Relaxed structures: HgF

Hydrostatic pressure was applied to HgF. The atoms and the lattice relaxed at each pressure.

HgF (I4/mmm), relaxed in LDA+SOC (our DFT code):
{"group": "I4/mmm", "cell": {"a": 3.535, "c": 10.866}, "sites": [["F", "4e", 0, 0, 0.3098], ["Hg", "4e", 0, 0, 0.1149]]}

HgF (I4/mmm), relaxed in r2SCAN+D4 (VASP):
{"group": "I4/mmm", "cell": {"a": 3.619, "c": 11.071}, "sites": [["F", "4e", 0, 0, 0.3116], ["Hg", "4e", 0, 0, 0.115]]}

HgF (I4/mmm), at 2 GPa, relaxed in HSE06+D3 (VASP) (doubtful: two programs disagree under rVV10):
{"group": "I4/mmm", "cell": {"a": 3.627, "c": 10.995}, "sites": [["F", "4e", 0, 0, 0.3116], ["Hg", "4e", 0, 0, 0.1152]]}

HgF (I4/mmm), at 2 GPa, relaxed in rVV10 (Quantum ESPRESSO) (doubtful: two programs disagree under rVV10):
{"group": "I4/mmm", "cell": {"a": 3.602, "c": 11.173}, "sites": [["F", "4e", 0, 0, 0.3136], ["Hg", "4e", 0, 0, 0.1152]]}

HgF (I4/mmm), at 2 GPa, relaxed in r2SCAN+D3(BJ) (our DFT code) (doubtful: two programs disagree under rVV10):
{"group": "I4/mmm", "cell": {"a": 3.541, "c": 11.027}, "sites": [["F", "4e", 0, 0, 0.3104], ["Hg", "4e", 0, 0, 0.1143]]}

HgF (I4/mmm), at 2 GPa, relaxed in LDA+SOC (our DFT code):
{"group": "I4/mmm", "cell": {"a": 3.462, "c": 10.908}, "sites": [["F", "4e", 0, 0, 0.3092], ["Hg", "4e", 0, 0, 0.1141]]}

HgF (I4/mmm), at 2 GPa, relaxed in LDA (SIESTA) (doubtful: it relaxed to a cell whose proportions differ from the given one's by over 8%):
{"group": "I4/mmm", "cell": {"a": 3.357, "c": 11.138}, "sites": [["F", "4e", 0, 0, 0.3116], ["Hg", "4e", 0, 0, 0.1134]]}

HgF (I4/mmm), at 4 GPa, relaxed in HSE06+D3 (VASP) (doubtful: two programs disagree under rVV10):
{"group": "I4/mmm", "cell": {"a": 3.542, "c": 11.034}, "sites": [["F", "4e", 0, 0, 0.3112], ["Hg", "4e", 0, 0, 0.1144]]}

HgF (I4/mmm), at 4 GPa, relaxed in rVV10 (Quantum ESPRESSO) (doubtful: two programs disagree under rVV10):
{"group": "I4/mmm", "cell": {"a": 3.536, "c": 11.198}, "sites": [["F", "4e", 0, 0, 0.313], ["Hg", "4e", 0, 0, 0.1145]]}

HgF (I4/mmm), at 4 GPa, relaxed in r2SCAN+D3(BJ) (our DFT code) (doubtful: two programs disagree under rVV10):
{"group": "I4/mmm", "cell": {"a": 3.476, "c": 11.061}, "sites": [["F", "4e", 0, 0, 0.3098], ["Hg", "4e", 0, 0, 0.1136]]}

HgF (I4/mmm), at 4 GPa, relaxed in LDA+SOC (our DFT code):
{"group": "I4/mmm", "cell": {"a": 3.403, "c": 10.946}, "sites": [["F", "4e", 0, 0, 0.3085], ["Hg", "4e", 0, 0, 0.1134]]}

HgF (I4/mmm), at 4 GPa, relaxed in LDA (SIESTA) (doubtful: it relaxed to a cell whose proportions differ from the given one's by over 8%):
{"group": "I4/mmm", "cell": {"a": 3.315, "c": 11.167}, "sites": [["F", "4e", 0, 0, 0.3106], ["Hg", "4e", 0, 0, 0.1127]]}

HgF (I4/mmm), at 8 GPa, relaxed in HSE06+D3 (VASP) (doubtful: two programs disagree under rVV10):
{"group": "I4/mmm", "cell": {"a": 3.42, "c": 11.1}, "sites": [["F", "4e", 0, 0, 0.3101], ["Hg", "4e", 0, 0, 0.113]]}

HgF (I4/mmm), at 8 GPa, relaxed in rVV10 (Quantum ESPRESSO) (doubtful: two programs disagree under rVV10):
{"group": "I4/mmm", "cell": {"a": 3.43, "c": 11.26}, "sites": [["F", "4e", 0, 0, 0.3111], ["Hg", "4e", 0, 0, 0.113]]}

HgF (I4/mmm), at 8 GPa, relaxed in r2SCAN+D3(BJ) (our DFT code) (doubtful: two programs disagree under rVV10):
{"group": "I4/mmm", "cell": {"a": 3.374, "c": 11.117}, "sites": [["F", "4e", 0, 0, 0.3086], ["Hg", "4e", 0, 0, 0.1123]]}

HgF (I4/mmm), at 8 GPa, relaxed in LDA+SOC (our DFT code):
{"group": "I4/mmm", "cell": {"a": 3.31, "c": 11.01}, "sites": [["F", "4e", 0, 0, 0.3072], ["Hg", "4e", 0, 0, 0.1121]]}

HgF (I4/mmm), at 8 GPa, relaxed in r2SCAN+D4 (VASP):
{"group": "I4/mmm", "cell": {"a": 3.376, "c": 11.199}, "sites": [["F", "4e", 0, 0, 0.3091], ["Hg", "4e", 0, 0, 0.1122]]}

HgF (I4/mmm), at 8 GPa, relaxed in LDA (SIESTA) (doubtful: it relaxed to a cell whose proportions differ from the given one's by over 8%):
{"group": "I4/mmm", "cell": {"a": 3.223, "c": 11.299}, "sites": [["F", "4e", 0, 0, 0.3085], ["Hg", "4e", 0, 0, 0.1112]]}
